Relaxed structures: HfZrN2

One point defect at a time was put into HfZrN2: N vacancy; Zr vacancy; Hf vacancy. The perfect cell has 36 atoms. Its lattice was held, and the atoms relaxed.

A neutral N vacancy in HfZrN2 (P-6m2), 36-atom cell, relaxed in PBE (VASP):
{"group": "R3m", "cell": {"a": 9.514, "c": 16.407}, "sites": [["Hf", "9b", 0.1071, 0.5535, 0.4711], ["Hf", "9b", 0.1104, 0.5552, 0.1397], ["Hf", "9b", 0.1107, 0.5554, 0.8047], ["N", "3a", 0, 0, 0.0527], ["N", "3a", 0, 0, 0.2199], ["N", "3a", 0, 0, 0.3902], ["N", "3a", 0, 0, 0.555], ["N", "3a", 0, 0, 0.7292], ["N", "18c", 0.0005, 0.3338, 0.0569], ["N", "18c", 0.0017, 0.3334, 0.2209], ["Zr", "9b", 0.2204, 0.4407, 0.6394], ["Zr", "9b", 0.2218, 0.4437, 0.9714], ["Zr", "9b", 0.222, 0.444, 0.3063]]}

A neutral Zr vacancy in HfZrN2 (P-6m2), 36-atom cell, relaxed in PBE (VASP):
{"group": "R3m", "cell": {"a": 9.514, "c": 16.407}, "sites": [["Hf", "9b", 0.2168, 0.1084, 0.0246], ["Hf", "9b", 0.2171, 0.1085, 0.6966], ["Hf", "9b", 0.2194, 0.1097, 0.3624], ["N", "9b", 0.1005, 0.5502, 0.6149], ["N", "9b", 0.101, 0.5505, 0.44], ["N", "9b", 0.1069, 0.5535, 0.2776], ["N", "9b", 0.1073, 0.5537, 0.1109], ["N", "9b", 0.109, 0.5545, 0.7772], ["N", "9b", 0.1104, 0.5552, 0.9465], ["Zr", "3a", 0, 0, 0.1934], ["Zr", "3a", 0, 0, 0.5289], ["Zr", "18c", 0.0024, 0.3404, 0.5274]]}

A neutral Hf vacancy in HfZrN2 (P-6m2), 36-atom cell, relaxed in PBE (VASP):
{"group": "R3m", "cell": {"a": 9.514, "c": 16.407}, "sites": [["Hf", "3a", 0, 0, 0.5818], ["Hf", "3a", 0, 0, 0.9176], ["Hf", "18c", 0.0069, 0.3355, 0.917], ["N", "9b", 0.2156, 0.4311, 0.8322], ["N", "9b", 0.2158, 0.4316, 0.0019], ["N", "9b", 0.2205, 0.441, 0.1691], ["N", "9b", 0.2205, 0.4411, 0.3307], ["N", "9b", 0.2217, 0.4434, 0.665], ["N", "9b", 0.2221, 0.4443, 0.5008], ["Zr", "9b", 0.1084, 0.2169, 0.0868], ["Zr", "9b", 0.1088, 0.2177, 0.4143], ["Zr", "9b", 0.1097, 0.2194, 0.7486]]}
